Relaxed structures: Ti3Mo2N5

In Ti3Mo2N5, every Ti atom was replaced by V, Zr or Hf. Each began in the structure of Ti3Mo2N5, and the atoms and the lattice relaxed within its symmetry.

V3Mo2N5 (R-3m), held on the lattice of Ti3Mo2N5, spin-polarized, relaxed in PBEsol (VASP):
{"group": "R-3m", "cell": {"a": 2.974, "c": 37.242}, "sites": [["Mo", "6c", 0, 0, 0.0993], ["N", "3a", 0, 0, 0], ["N", "6c", 0, 0, 0.1978], ["N", "6c", 0, 0, 0.3965], ["V", "3b", 0, 0, 0.5], ["V", "6c", 0, 0, 0.3046]]}
